BAl4PSb4 (R3m)

This crystal was modelled from GaAl4PSb4 (R3m; itself made from AlSb by substitution) by replacing Ga by B.

Method
Structure relaxed by r2SCAN in our DFT code. Relaxed separately: the hybrid HSE06 (our DFT code), PBEsol (our DFT code) and the machine-learned potential MACE-MPA-0.

Computing times, on virtual CPUs of a shared AMD EPYC server
Method | k-points | One run
r2SCAN (our DFT code) | 8×8×8 | 2.6 min on 1 CPU
PBEsol (our DFT code) | 8×8×8 | 88 s on 1 CPU
r2SCAN+SOC (our DFT code) | 8×8×8 | 2.4 min on 2 CPUs
MS-PBEl (VASP) | 8×8×8 | not given
HSE06 (our DFT code) | 8×8×8 | 95 s on 16 CPUs
MACE-MPA-0 | n/a | under 1 s on 1 CPU
One run is the wall time to compute the 10-atom cell from scratch, at fixed geometry with those k-points, plus any analysis of its bands, orbitals and charges, which differs between methods.

Spin-orbit coupling is left out of the properties listed below, though the crystal holds Sb. The formation energy's elemental references include orthorhombic P. The density of states is a broadened average over interpolated bands, and can be 20% or more from the value at the Fermi level itself.

Properties
Property | Method and value
Band gap (eV) | r2SCAN gives 0.02, HSE06 gives 0.38, PBEsol gives 0.00
Formation energy (eV/atom) | r2SCAN gives −0.104, HSE06 gives −0.110, PBEsol gives 0.021, MACE-MPA-0 gives −0.029
Volume per atom (Å³) | r2SCAN gives 25.34, HSE06 gives 25.16, PBEsol gives 25.03, MACE-MPA-0 gives 25.51
Bulk modulus (GPa) | MACE-MPA-0 gives 63
Density of states at E_F (states/eV per atom) | PBEsol gives 0.03
Highest phonon at Γ (cm⁻¹) | r2SCAN gives 542, PBEsol gives 542, MACE-MPA-0 gives 455

The r2SCAN gap is so narrow that the bands may be crossed or inverted.

Stability
At 0 K, r2SCAN finds no imaginary vibration at the zone centre.

Structure
The crystal is trigonal (R3m). Its primitive cell in POSCAR format:
BAl4PSb4
1.0
-2.0684 3.5825 0
2.0684 3.5825 0
0 -2.3884 -17.097
Al P B Sb
4 1 1 4
Direct
0.9983 0.9983 0.9949
0.4034 0.4034 0.2101
0.7963 0.7963 0.3889
0.2013 0.2013 0.6038
0.75 0.75 0.25
0.5991 0.5991 0.7974
0.3515 0.3515 0.0544
0.1496 0.1496 0.4488
0.5544 0.5544 0.6633
0.9461 0.9461 0.8383